Relaxed structures: PdTe

In PdTe, every Te atom was replaced by S or Se. Each began in the structure of PdTe, and the atoms and the lattice relaxed within its symmetry.

PdTe (P63/mmc), relaxed in BEEF-vdW (VASP):
{"group": "P6_3/mmc", "cell": {"a": 4.241, "c": 5.815}, "sites": [["Pd", "2a", 0, 0, 0], ["Te", "2c", "1/3", "2/3", 0.25]]}

PdTe (P63/mmc), relaxed in rVV10 (Quantum ESPRESSO):
{"group": "P6_3/mmc", "cell": {"a": 4.251, "c": 5.814}, "sites": [["Pd", "2a", 0, 0, 0], ["Te", "2c", "1/3", "2/3", 0.25]]}

PdTe (P63/mmc), relaxed in SCAN (GPAW):
{"group": "P6_3/mmc", "cell": {"a": 4.147, "c": 5.657}, "sites": [["Pd", "2a", 0, 0, 0], ["Te", "2c", "1/3", "2/3", 0.25]]}

PdTe (P63/mmc), relaxed in HSEsol (VASP):
{"group": "P6_3/mmc", "cell": {"a": 4.124, "c": 5.628}, "sites": [["Pd", "2a", 0, 0, 0], ["Te", "2c", "1/3", "2/3", 0.25]]}

PdS (P63/mmc), relaxed in BEEF-vdW (VASP):
{"group": "P6_3/mmc", "cell": {"a": 3.652, "c": 5.849}, "sites": [["Pd", "2a", 0, 0, 0], ["S", "2c", "1/3", "2/3", 0.25]]}

PdS (P63/mmc), relaxed in rVV10 (Quantum ESPRESSO):
{"group": "P6_3/mmc", "cell": {"a": 3.677, "c": 5.838}, "sites": [["Pd", "2a", 0, 0, 0], ["S", "2c", "1/3", "2/3", 0.25]]}

PdS (P63/mmc), relaxed in SCAN (GPAW):
{"group": "P6_3/mmc", "cell": {"a": 3.607, "c": 5.762}, "sites": [["Pd", "2a", 0, 0, 0], ["S", "2c", "1/3", "2/3", 0.25]]}

PdSe (P63/mmc), relaxed in r2SCAN (VASP):
{"group": "P6_3/mmc", "cell": {"a": 3.834, "c": 5.79}, "sites": [["Pd", "2a", 0, 0, 0], ["Se", "2c", "1/3", "2/3", 0.25]]}

PdSe (P63/mmc), relaxed in BEEF-vdW (VASP):
{"group": "P6_3/mmc", "cell": {"a": 3.897, "c": 5.859}, "sites": [["Pd", "2a", 0, 0, 0], ["Se", "2c", "1/3", "2/3", 0.25]]}

PdSe (P63/mmc), relaxed in rVV10 (Quantum ESPRESSO):
{"group": "P6_3/mmc", "cell": {"a": 3.901, "c": 5.837}, "sites": [["Pd", "2a", 0, 0, 0], ["Se", "2c", "1/3", "2/3", 0.25]]}

PdSe (P63/mmc), relaxed in SCAN (GPAW):
{"group": "P6_3/mmc", "cell": {"a": 3.833, "c": 5.741}, "sites": [["Pd", "2a", 0, 0, 0], ["Se", "2c", "1/3", "2/3", 0.25]]}

PdSe (P63/mmc), relaxed in HSE06 (VASP):
{"group": "P6_3/mmc", "cell": {"a": 3.807, "c": 5.765}, "sites": [["Pd", "2a", 0, 0, 0], ["Se", "2c", "1/3", "2/3", 0.25]]}

PdSe (P63/mmc), relaxed in HSEsol (VASP):
{"group": "P6_3/mmc", "cell": {"a": 3.779, "c": 5.684}, "sites": [["Pd", "2a", 0, 0, 0], ["Se", "2c", "1/3", "2/3", 0.25]]}
